In3Al3NP5 (P3m1)

The starting structure is that of InP (F-43m), with 1/2 of the In replaced by Al and 1/6 of the P replaced by N in one ordered arrangement.

How was it computed?
r2SCAN: meta-GGA DFT (VASP), gave the structure
PBEsol: plane-wave DFT (GPAW), relaxed for itself
PET-OMat-S: machine-learned potential, relaxed for itself
HSE06: hybrid DFT (VASP), relaxed for itself

Computing times, on virtual CPUs of a shared Intel Xeon server
Method | k-points | One run
r2SCAN (VASP) | 7×7×1 | not given
r2SCAN (GPAW) | 7×7×1 | 11 min on 6 CPUs
PBEsol (GPAW) | 7×7×1 | 2.1 min on 4 CPUs
SCAN+rVV10 (VASP) | 7×7×1 | not given
SCAN (VASP) | 7×7×1 | not given
HSE06 (VASP) | 3×3×1 | not given
PET-OMat-S | n/a | under 1 s on 1 CPU
One run is the wall time to compute the 12-atom cell from scratch, at fixed geometry with those k-points, plus any analysis of its bands, orbitals and charges, which differs between methods. Semilocal runs correct the energies, forces and stresses of HSE06 (VASP) for a coarse k-mesh, and a single run's time leaves them out.

The formation energy's elemental references include orthorhombic P.

Where are the atoms?
data_In3Al3NP5
_symmetry_space_group_name_H-M 'P3m1'
_symmetry_Int_Tables_number 156
_cell_length_a 3.912
_cell_length_b 3.912
_cell_length_c 19.264
_cell_angle_alpha 90
_cell_angle_beta 90
_cell_angle_gamma 120
loop_
_atom_site_label
_atom_site_fract_x
_atom_site_fract_y
_atom_site_fract_z
N1 0 0 0.1273
Al1 0.3333 0.6667 0.33
Al2 0 0 0.4929
Al3 0.3333 0.6667 0.8395
P1 0.6667 0.3333 0.2907
P2 0.3333 0.6667 0.4532
P3 0 0 0.6149
P4 0.6667 0.3333 0.8
P5 0.3333 0.6667 0.9613
In1 0 0 0.0148
In2 0.6667 0.3333 0.1575
In3 0.6667 0.3333 0.6678

Al has 4 P at 2.35 to 2.38 Å.

What does the calculation predict?
Formation energy (eV/atom): r2SCAN gives −0.434, PBEsol gives −0.287, PET-OMat-S gives −0.316, HSE06 gives −0.382
Bulk modulus (GPa): PET-OMat-S gives 76

What is known of its stability?
At 0 K, PET-OMat-S finds no imaginary vibration in a supercell of 48 atoms.